Relaxed structures: PdBiTe

Films of PdBiTe with (001) faces were cut to different thicknesses. Each has the bulk's composition, and bare surfaces. The in-plane lattice was held at the bulk's, and all atoms relaxed.

The (001) surface of PdBiTe (P213), 6.6 Å film, relaxed in r2SCAN:
12
Lattice="6.7255 0 0 0 6.7255 0 0 0 18.0868" pbc="T T F"
Te 6.3 0.916 6.126
Bi 4.885 4.426 6.589
Pd 0.453 3.159 7.385
Pd 4.543 0.078 7.946
Te 3.066 2.424 7.913
Bi 0.627 5.81 8.201
Bi 6.099 2.447 9.886
Pd 2.182 3.441 10.141
Te 3.659 5.787 10.174
Pd 6.272 6.522 10.702
Bi 1.841 1.064 11.498
Te 0.425 4.279 11.961

The (001) surface of PdBiTe (P213), 6.6 Å film, relaxed in PBEsol:
12
Lattice="6.6468 0 0 0 6.6468 0 0 0 18.0868" pbc="T T F"
Te 6.235 0.913 6.195
Bi 4.899 4.392 6.622
Pd 0.508 3.108 7.446
Te 3.062 2.37 7.903
Pd 4.492 0.079 7.996
Bi 0.759 5.755 8.261
Bi 5.887 2.431 9.826
Pd 2.155 3.402 10.091
Te 3.585 5.693 10.184
Pd 6.139 6.432 10.64
Bi 1.748 1.069 11.465
Te 0.412 4.236 11.892

The (001) surface of PdBiTe (P213), 10.0 Å film, relaxed in r2SCAN:
18
Lattice="6.7255 0 0 0 6.7255 0 0 0 21.4101" pbc="T T F"
Te 5.783 1.257 6.59
Bi 4.4 4.764 6.595
Pd 6.698 3.634 7.55
Pd 3.461 0.355 7.663
Te 2.535 2.873 8.037
Bi 0.853 6.175 8.106
Bi 5.816 2.45 9.891
Te 4.212 5.875 9.937
Pd 3.309 3.401 10.659
Pd 6.672 6.687 10.751
Bi 2.454 0.912 11.519
Te 0.849 4.214 11.473
Bi 4.215 3.913 13.305
Te 5.897 0.49 13.373
Pd 0.098 3.007 13.747
Pd 3.335 6.455 13.86
Te 2.421 2.105 14.82
Bi 1.037 5.324 14.815

The (001) surface of PdBiTe (P213), 10.0 Å film, relaxed in PBEsol:
18
Lattice="6.6468 0 0 0 6.6468 0 0 0 21.4101" pbc="T T F"
Bi 4.366 4.766 6.629
Te 5.689 1.307 6.653
Pd 6.633 3.625 7.591
Pd 3.415 0.412 7.725
Te 2.498 2.885 8.071
Bi 0.853 6.142 8.145
Bi 5.74 2.413 9.894
Te 4.178 5.791 9.934
Pd 3.261 3.375 10.643
Pd 6.585 6.596 10.767
Bi 2.416 0.91 11.516
Te 0.855 4.179 11.476
Te 5.821 0.438 13.339
Bi 4.176 3.828 13.265
Pd 0.092 2.911 13.685
Pd 3.309 6.345 13.819
Te 2.365 2.016 14.758
Bi 1.043 5.204 14.781

The (001) surface of PdBiTe (P213), 13.3 Å film, relaxed in r2SCAN:
24
Lattice="6.7255 0 0 0 6.7255 0 0 0 24.7334" pbc="T T F"
Te 5.88 1.008 6.491
Bi 4.435 4.52 6.531
Pd 0.029 3.424 7.482
Pd 3.535 0.14 7.575
Te 2.6 2.645 8.02
Bi 0.906 5.963 8.093
Bi 5.838 2.332 9.844
Te 4.251 5.72 9.903
Pd 3.341 3.244 10.673
Pd 6.714 6.557 10.715
Bi 2.502 0.733 11.542
Te 0.844 4.068 11.546
Te 5.881 0.705 13.188
Bi 4.223 4.096 13.192
Pd 0.011 3.194 14.019
Pd 3.384 6.607 14.06
Te 2.475 2.357 14.83
Bi 0.888 5.695 14.889
Bi 5.819 2.6 16.64
Te 4.126 6.008 16.714
Pd 3.19 3.503 17.159
Pd 6.697 0.061 17.251
Bi 2.291 1.157 18.203
Te 0.845 4.371 18.242

The (001) surface of PdBiTe (P213), 13.3 Å film, relaxed in PBEsol:
24
Lattice="6.6468 0 0 0 6.6468 0 0 0 24.7334" pbc="T T F"
Te 5.776 1.043 6.578
Bi 4.392 4.503 6.583
Pd 0.033 3.392 7.542
Pd 3.483 0.179 7.653
Te 2.551 2.637 8.077
Bi 0.905 5.906 8.149
Bi 5.745 2.258 9.86
Te 4.216 5.614 9.919
Pd 3.274 3.196 10.673
Pd 6.634 6.441 10.747
Bi 2.47 0.708 11.563
Te 0.838 4.003 11.562
Te 5.809 0.68 13.172
Bi 4.177 4.031 13.17
Pd 0.013 3.117 13.986
Pd 3.373 6.52 14.06
Te 2.431 2.29 14.814
Bi 0.902 5.582 14.873
Bi 5.741 2.582 16.584
Te 4.096 5.96 16.657
Pd 3.164 3.503 17.081
Pd 6.613 0.069 17.192
Bi 2.255 1.18 18.15
Te 0.871 4.366 18.156
